Relaxed structures: Sc4In3N7

In Sc4In3N7, one N atom in 14 (site 2 of 3) was replaced by C or O. All runs used one cell of 28 atoms, in which the atoms and the lattice relaxed.

Sc4In3N7 (R3), relaxed in r2SCAN:
{"group": "R3", "cell": {"a": 8.547, "c": 7.918}, "sites": [["In", "9b", 0.045, 0.2381, 0.6671], ["N", "3a", 0, 0, 0.4905], ["N", "9b", 0.0529, 0.2329, 0.1663], ["N", "9b", 0.1388, 0.7106, 0.5032], ["Sc", "3a", 0, 0, 0.0009], ["Sc", "9b", 0.1422, 0.7138, 0.9996]]}

Sc4In3N7 (R3), relaxed in PBEsol:
{"group": "R3", "cell": {"a": 8.508, "c": 7.885}, "sites": [["In", "9b", 0.0442, 0.238, 0.6672], ["N", "3a", 0, 0, 0.4891], ["N", "9b", 0.0536, 0.2321, 0.1662], ["N", "9b", 0.1381, 0.71, 0.5038], ["Sc", "3a", 0, 0, 0.001], ["Sc", "9b", 0.1421, 0.7139, 0.9995]]}

C substituting for N (site 2 of 3) in Sc4In3N7 (R3), 1 in 14, relaxed in r2SCAN:
28
Lattice="-4.2794 -2.4791 5.2996 0.0111 -4.9491 -5.2864 4.2816 -2.4932 5.2948" pbc="T T T"
N 0.024 -4.989 -1.235
Sc 1.226 -6.386 0.017
Sc -1.831 -5.31 0.009
Sc 0.624 -3.217 0.008
N 2.444 -7.726 1.343
N -0.536 -6.698 1.34
N -3.601 -5.666 1.283
N 1.764 -4.56 1.322
N 1.207 -1.455 1.29
N -1.211 -3.644 1.353
Sc -3.036 -3.888 2.637
Sc 2.431 -2.812 2.642
In -0.637 -1.773 2.645
Sc 0.634 -8.139 2.662
In -2.425 -7.094 2.658
In 3.091 -5.996 2.671
Sc 0.003 -4.969 2.657
N 0.63 -3.181 3.942
N -1.22 -8.581 3.984
N 1.189 -6.428 3.96
N -1.85 -5.292 3.957
C 3.714 -4.242 3.981
N -2.506 -2.083 3.971
Sc 0.014 -9.887 5.312
In -0.623 -6.732 5.305
In 1.87 -4.627 5.286
In -1.213 -3.524 5.286
N 0.017 -4.96 6.68

C substituting for N (site 2 of 3) in Sc4In3N7 (R3), 1 in 14, relaxed in PBEsol:
28
Lattice="-4.2571 -2.4674 5.2755 0.009 -4.9233 -5.2629 4.2624 -2.481 5.2736" pbc="T T T"
N 0.022 -4.963 -1.217
Sc 1.221 -6.354 0.021
Sc -1.824 -5.282 0.007
Sc 0.62 -3.198 0.009
N 2.429 -7.682 1.336
N -0.524 -6.659 1.336
N -3.578 -5.637 1.273
N 1.743 -4.533 1.317
N -1.206 -3.637 1.347
N 1.2 -1.451 1.281
In -2.411 -7.065 2.646
Sc 0.004 -4.945 2.645
Sc -3.02 -3.871 2.626
Sc 2.42 -2.801 2.632
In -0.638 -1.763 2.632
Sc 0.631 -8.098 2.652
In 3.081 -5.956 2.661
N 1.183 -6.4 3.94
N -1.846 -5.262 3.935
N 0.634 -3.165 3.92
N -1.212 -8.551 3.97
C 3.706 -4.213 3.965
N -2.503 -2.069 3.954
Sc 0.017 -9.842 5.292
In -0.624 -6.698 5.283
In 1.867 -4.607 5.262
In -1.201 -3.503 5.262
N 0.018 -4.936 6.662

C substituting for N (site 2 of 3) in Sc4In3N7 (R3), 1 in 14, relaxed in HSE06:
28
Lattice="-4.2759 -2.4777 5.2847 0.0162 -4.9406 -5.2647 4.2617 -2.4884 5.2683" pbc="T T T"
N 0.029 -4.985 -1.229
Sc 1.218 -6.384 0.012
Sc -1.827 -5.306 0.011
Sc 0.618 -3.227 0.006
N 2.434 -7.714 1.339
N -0.539 -6.691 1.337
N -3.598 -5.661 1.286
N 1.762 -4.542 1.32
N -1.209 -3.636 1.348
N 1.196 -1.46 1.274
Sc -3.024 -3.879 2.627
Sc 2.414 -2.793 2.62
In -0.641 -1.77 2.635
Sc 0.625 -8.123 2.65
In -2.423 -7.08 2.651
In 3.08 -5.992 2.659
Sc 0 -4.962 2.657
N 1.175 -6.418 3.947
N -1.855 -5.283 3.945
N 0.623 -3.179 3.929
N -1.23 -8.567 3.97
C 3.695 -4.236 3.96
N -2.504 -2.08 3.962
Sc 0.001 -9.865 5.292
In -0.63 -6.72 5.288
In 1.856 -4.622 5.264
In -1.218 -3.519 5.265
N 0.002 -4.953 6.657

O substituting for N (site 2 of 3) in Sc4In3N7 (R3), 1 in 14, relaxed in r2SCAN:
28
Lattice="-4.2895 -2.468 5.2807 -0.0051 -4.9441 -5.2886 4.2663 -2.4487 5.2709" pbc="T T T"
N -0.013 -4.91 -1.274
Sc -4.275 -7.378 -0.002
Sc 1.208 -6.363 -0.02
Sc -1.837 -5.29 -0.006
Sc 0.619 -3.198 0.018
N 2.415 -7.757 1.249
N -0.571 -6.657 1.311
N -3.678 -5.632 1.317
N 1.773 -4.54 1.325
N -1.223 -3.574 1.302
N 1.208 -1.438 1.296
Sc 0.572 -8.11 2.637
In -2.447 -7.06 2.63
In 3.019 -6.021 2.582
Sc -0.003 -4.937 2.62
Sc -3.034 -3.88 2.627
Sc 2.402 -2.774 2.611
In -0.639 -1.764 2.633
N -1.231 -8.528 3.948
N 1.215 -6.342 3.925
N -1.873 -5.254 3.933
N 0.648 -3.165 3.939
O 3.747 -4.154 3.959
N -2.517 -2.084 3.963
In -0.663 -6.689 5.266
In 1.763 -4.607 5.305
In -1.232 -3.491 5.272
N -0.033 -4.936 6.676

O substituting for N (site 2 of 3) in Sc4In3N7 (R3), 1 in 14, relaxed in PBEsol:
28
Lattice="-4.2704 -2.4571 5.2574 -0.0059 -4.9217 -5.2656 4.2468 -2.4366 5.2478" pbc="T T T"
N -0.013 -4.887 -1.257
Sc -4.258 -7.345 -0.003
Sc 1.202 -6.333 -0.02
Sc -1.83 -5.267 -0.005
Sc 0.615 -3.18 0.017
N 2.4 -7.719 1.238
N -0.56 -6.619 1.305
N -3.657 -5.603 1.308
N 1.754 -4.514 1.319
N -1.216 -3.569 1.297
N 1.201 -1.436 1.286
Sc 0.569 -8.07 2.626
In -2.435 -7.033 2.617
In 3.006 -5.991 2.569
Sc -0.004 -4.914 2.607
Sc -3.02 -3.862 2.617
Sc 2.391 -2.762 2.601
In -0.641 -1.756 2.622
N -1.226 -8.5 3.931
N 1.207 -6.32 3.903
N -1.868 -5.226 3.911
O 3.742 -4.126 3.943
N 0.651 -3.15 3.918
N -2.515 -2.069 3.947
In -0.668 -6.658 5.241
In -1.222 -3.471 5.249
In 1.753 -4.593 5.282
N -0.033 -4.912 6.657

O substituting for N (site 2 of 3) in Sc4In3N7 (R3), 1 in 14, relaxed in HSE06:
28
Lattice="-4.2749 -2.462 5.2633 -0.0066 -4.9305 -5.2717 4.2546 -2.4427 5.2559" pbc="T T T"
N -0.015 -4.894 -1.273
Sc -4.264 -7.36 -0.001
Sc 1.205 -6.344 -0.02
Sc -1.829 -5.276 -0.008
Sc 0.619 -3.186 0.016
N 2.409 -7.739 1.247
N -0.57 -6.641 1.305
N -3.666 -5.617 1.313
N 1.77 -4.531 1.324
N -1.222 -3.563 1.298
N 1.204 -1.432 1.293
Sc 0.571 -8.086 2.629
In -2.439 -7.042 2.622
In 3.009 -6.009 2.573
Sc -0.003 -4.924 2.615
Sc -3.023 -3.869 2.619
Sc 2.398 -2.769 2.603
In -0.636 -1.761 2.626
N -1.229 -8.503 3.937
N 1.214 -6.325 3.915
N -1.864 -5.242 3.924
O 3.743 -4.14 3.945
N 0.648 -3.158 3.928
N -2.506 -2.081 3.95
In -0.662 -6.673 5.251
In 1.753 -4.598 5.294
In -1.226 -3.481 5.256
N -0.033 -4.923 6.653
